Relaxed structures: Na6AuCuO4

One point defect at a time was put into Na6AuCuO4: Na vacancy (site 2 of 4); Na vacancy (site 3 of 4); Cu vacancy. The perfect cell has 48 atoms. Its lattice was held, and the atoms relaxed.

A neutral Na vacancy (site 2 of 4) in Na6AuCuO4 (Cmmm), 48-atom cell, spin-polarized, relaxed in PBE:
47
Lattice="0 0 9.2561 6.9276 -6.7347 0 6.9276 6.7347 0" pbc="T T T"
O 5.034 -4.599 0
Au 7.032 -4.569 0
O 9.051 -4.643 0
Na 9.405 -2.259 0
Na 2.542 -0.186 0
Na 11.727 -0.047 0
Na 4.455 2.189 0
Na 9.619 2.301 0
Au 6.801 4.403 0
O 8.783 4.438 0
O 4.779 4.472 0
Na 6.824 -1.991 2.072
Na 9.22 -4.308 2.309
Na 4.651 -4.18 2.253
O 9.109 -1.808 2.289
Cu 9.218 -0.007 2.291
O 4.693 1.844 2.323
O 9.261 1.794 2.299
Na 6.98 2.091 2.264
Na 4.544 4.284 2.322
Na 9.276 4.286 2.273
O 4.594 -1.719 2.434
Cu 4.619 0.054 2.377
O 4.922 -4.465 4.628
Au 6.938 -4.451 4.628
O 8.96 -4.522 4.628
Na 4.421 -2.192 4.628
Na 9.32 -2.175 4.628
Na 2.084 -0.038 4.628
Na 11.758 0.033 4.628
Na 4.415 2.218 4.628
Na 9.468 2.179 4.628
Au 6.875 4.433 4.628
O 4.851 4.527 4.628
O 8.891 4.45 4.628
O 4.594 -1.719 6.822
Na 9.22 -4.308 6.947
Cu 4.619 0.054 6.879
O 4.693 1.844 6.933
Na 4.544 4.284 6.934
Na 4.651 -4.18 7.003
O 9.109 -1.808 6.968
Cu 9.218 -0.007 6.965
O 9.261 1.794 6.958
Na 6.98 2.091 6.992
Na 9.276 4.286 6.983
Na 6.824 -1.991 7.184

A neutral Na vacancy (site 3 of 4) in Na6AuCuO4 (Cmmm), 48-atom cell, spin-polarized, relaxed in PBE:
47
Lattice="0 0 9.2561 6.9276 -6.7347 0 6.9276 6.7347 0" pbc="T T T"
O 8.949 -4.595 0.028
Au 6.926 -4.454 0.03
O 4.908 -4.418 0.03
Na 4.337 -2.122 0.046
Na 9.417 2.205 0.034
Na 11.716 0.055 0.078
Na 2.019 -0.105 0.325
Na 9.32 -4.273 2.314
Na 4.349 -4.005 2.314
Na 6.965 -2.135 2.314
O 9.219 -1.95 2.314
O 4.798 -1.653 2.314
Cu 9.259 -0.162 2.314
Cu 4.757 0.122 2.314
O 9.233 1.605 2.314
O 4.786 1.911 2.314
Na 7.107 2.359 2.314
Na 4.638 4.288 2.314
Na 2.019 -0.105 4.303
Na 11.716 0.055 4.55
O 8.949 -4.595 4.6
Au 6.926 -4.454 4.599
O 4.908 -4.418 4.598
Na 9.43 -2.257 4.649
Na 4.337 -2.122 4.582
Na 4.455 2.18 4.636
Na 9.417 2.205 4.594
O 4.869 4.533 4.631
Au 6.89 4.441 4.683
O 8.888 4.444 4.734
Na 9.242 -4.436 6.942
Na 4.589 -4.239 6.942
Na 6.907 -2.065 6.942
O 9.171 -1.865 6.942
O 4.654 -1.781 6.942
Cu 9.242 -0.062 6.942
Cu 4.655 0.016 6.942
O 9.245 1.733 6.942
O 4.699 1.817 6.942
Na 6.979 2.064 6.942
Na 4.588 4.286 6.942
Na 9.264 4.353 6.942
Na 9.43 -2.257 9.236
Na 4.455 2.18 9.249
Au 6.89 4.441 9.201
O 8.888 4.444 9.15
O 4.869 4.533 9.253

A neutral Cu vacancy in Na6AuCuO4 (Cmmm), 48-atom cell, spin-polarized, relaxed in PBE:
{"group": "Amm2", "cell": {"a": 9.256, "b": 13.469, "c": 13.855}, "sites": [["Au", "8f", 0.2528, 0.1692, 0.9999], ["Cu", "2a", 0, 0, 0.6656], ["Cu", "2b", 0.5, 0, 0.3329], ["Cu", "2b", 0.5, 0, 0.6665], ["Na", "4c", 0.2501, 0, 0.1516], ["Na", "4c", 0.2606, 0, 0.8484], ["Na", "4d", 0, 0.1449, 0.4959], ["Na", "4d", 0, 0.1789, 0.8348], ["Na", "4d", 0, 0.1854, 0.1708], ["Na", "4e", 0.5, 0.151, 0.4997], ["Na", "4e", 0.5, 0.1823, 0.168], ["Na", "4e", 0.5, 0.1859, 0.8316], ["Na", "8f", 0.2446, 0.1619, 0.3201], ["Na", "8f", 0.2493, 0.1628, 0.6814], ["O", "4d", 0, 0.1333, 0.6622], ["O", "4d", 0, 0.1484, 0.3362], ["O", "4e", 0.5, 0.1338, 0.3357], ["O", "4e", 0.5, 0.1339, 0.6639], ["O", "8f", 0.2505, 0.166, 0.1455], ["O", "8f", 0.2536, 0.1649, 0.8543]]}
